Orthorhombic In2Y2B3N7 from first principles

This crystal was derived from Ga2Al2B3N7 (Imm2; itself made from GaN by substitution) by replacing Ga by In, then replacing Al by Y.

r2SCAN: meta-GGA DFT (VASP), gave the structure
HSE06: hybrid DFT (VASP), at the r2SCAN geometry
PBEsol: plane-wave DFT (VASP), relaxed for itself

Computing times, on virtual CPUs of a shared Intel Xeon server
Method | k-points | One run
r2SCAN (VASP) | 10×10×10 | 3.4 min on 12 CPUs
PBEsol (VASP) | 10×10×10 | 3.4 min on 6 CPUs
HSE06 (VASP) | 5×5×5 | 1.7 h on 16 CPUs
One run is the wall time to compute the 14-atom cell from scratch, at fixed geometry with those k-points, plus any analysis of its bands, orbitals and charges, which differs between methods.

A machine-learned potential finds that this structure, once disturbed, distorts and gains at least 480 meV per atom.

data_In2Y2B3N7
_symmetry_space_group_name_H-M 'Imm2'
_symmetry_Int_Tables_number 44
_cell_length_a 3.054
_cell_length_b 3.075
_cell_length_c 33.656
_cell_angle_alpha 90
_cell_angle_beta 90
_cell_angle_gamma 90
loop_
_atom_site_label
_atom_site_fract_x
_atom_site_fract_y
_atom_site_fract_z
B1 0 0 0.4142
B2 0 0 0.2805
B3 0 0 0.7317
N1 0 0.5 0.4383
N2 0.5 0 0.3907
N3 0 0.5 0.3036
N4 0.5 0 0.2561
N5 0 0.5 0.2086
N6 0.5 0 0.1219
N7 0 0.5 0.0304
Y1 0 0 0.985
Y2 0 0 0.5765
In1 0 0 0.8474
In2 0 0 0.1651

At 0 K, the machine-learned potential PET-OMat-S finds it unstable, with imaginary vibration at the zone centre (down to 384i cm⁻¹).

Band gap (eV): r2SCAN gives 0.35, HSE06 gives 1.03, PBEsol gives 0.00
Formation energy (eV/atom): r2SCAN gives −0.364, PBEsol gives −0.356
Volume per atom (Å³): r2SCAN gives 11.29, PBEsol gives 11.10
Harmonic-mean electron mass (m_e): r2SCAN gives 0.361

In r2SCAN the gap is direct; the valence edge is mainly N p; the conduction edge is mainly Y d.